Relaxed structures: Li2HCl

A uniaxial stress strained Li2HCl along [1-100]. Positive strain is tensile. Indices refer to the conventional cell of the ordered crystal (R-3m). On the cubic axes of the simpler crystal in which H and Cl aren't told apart, [1-100] is of the type <211>. The atoms and the rest of the lattice relaxed, so that the only stress is the imposed one.

Li2HCl (R-3m), +1% uniaxial strain along [1-100], relaxed in PBEsol:
{"group": "C2/m", "cell": {"a": 5.822, "b": 3.313, "c": 5.664, "beta": 110.42}, "sites": [["Cl", "2d", 0, 0.5, 0.5], ["H", "2a", 0, 0, 0], ["Li", "4i", 0.2359, 0.5, 0.2181]]}

Li2HCl (R-3m), +2% uniaxial strain along [1-100], relaxed in PBEsol:
{"group": "C2/m", "cell": {"a": 5.88, "b": 3.299, "c": 5.68, "beta": 111.0}, "sites": [["Cl", "2d", 0, 0.5, 0.5], ["H", "2a", 0, 0, 0], ["Li", "4i", 0.2323, 0.5, 0.2184]]}

Li2HCl (R-3m), +3% uniaxial strain along [1-100], relaxed in PBEsol:
{"group": "C2/m", "cell": {"a": 5.937, "b": 3.285, "c": 5.698, "beta": 111.58}, "sites": [["Cl", "2d", 0, 0.5, 0.5], ["H", "2a", 0, 0, 0], ["Li", "4i", 0.2288, 0.5, 0.2188]]}

Li2HCl (R-3m), +3% uniaxial strain along [1-100], other dimensions held, relaxed in PBEsol:
{"group": "C2/m", "cell": {"a": 5.937, "b": 3.328, "c": 5.669, "beta": 110.43}, "sites": [["Cl", "2d", 0, 0.5, 0.5], ["H", "2a", 0, 0, 0], ["Li", "4i", 0.234, 0.5, 0.2193]]}
